Relaxed structures: Mg4ZnO5

The amount of Li in Mg4ZnO5 was varied, by putting it in place of one Mg atom (site 2 of 2) in cells of 50, 30 and 20 atoms. In each cell the atoms and the lattice relaxed.

Li substituting for Mg (site 2 of 2) in Mg4ZnO5 (C2/m), 8.33% Li, spin-polarized, relaxed in PBEsol:
30
Lattice="4.9449 -4.4666 -0.0037 4.9449 4.4666 -0.0037 -3.6011 0 6.3591" pbc="T T T"
O 0.022 0 0.044
Mg 3.612 -2.994 0.622
Mg 3.602 0 0.633
Mg 3.612 2.994 0.622
O 7.187 0 1.246
O 2.257 -1.492 1.264
O 2.257 1.492 1.264
Mg 5.868 -1.482 1.912
Mg 0.927 0 1.914
Mg 5.868 1.482 1.912
O 4.524 -2.976 2.534
O 4.485 0 2.512
O 4.524 2.976 2.534
Zn 3.177 -1.473 3.192
Zn 8.067 0 3.188
Zn 3.177 1.473 3.192
O 1.819 -2.935 3.786
O 1.76 0 3.822
O 1.819 2.935 3.786
Mg 0.417 -1.516 4.455
Li 5.324 0 4.473
Mg 0.417 1.516 4.455
O 4.009 -1.52 5.103
O -0.904 0 5.101
O 4.009 1.52 5.103
Mg 2.656 -2.997 5.694
Mg 2.704 0 5.687
Mg 2.656 2.997 5.694
O 1.34 -1.492 6.354
O 1.34 1.492 6.354

Li substituting for Mg (site 2 of 2) in Mg4ZnO5 (C2/m), 12.5% Li, relaxed in PBEsol:
20
Lattice="-4.945 1.4865 0.0001 -0.0012 5.9422 -0.0041 -1.3467 -1.4809 -6.345" pbc="T T T"
O -6.269 5.946 -6.306
Mg -2.685 -0.013 -5.729
Mg -2.679 2.992 -5.727
O -4.032 1.494 -5.072
O -4.038 4.459 -5.099
Mg -5.368 2.965 -4.432
Mg -5.364 5.959 -4.428
O -1.8 0.005 -3.838
O -1.772 2.975 -3.81
Zn -3.106 4.476 -3.159
Zn -3.143 1.473 -3.146
O -4.467 3.021 -2.573
O -4.478 5.901 -2.56
Li -0.974 -0.006 -1.876
Mg -0.934 2.975 -1.892
O -2.283 1.512 -1.258
O -2.281 4.429 -1.244
Mg -3.641 2.957 -0.663
Mg -3.608 5.957 -0.676
O -0.007 2.971 -0.003
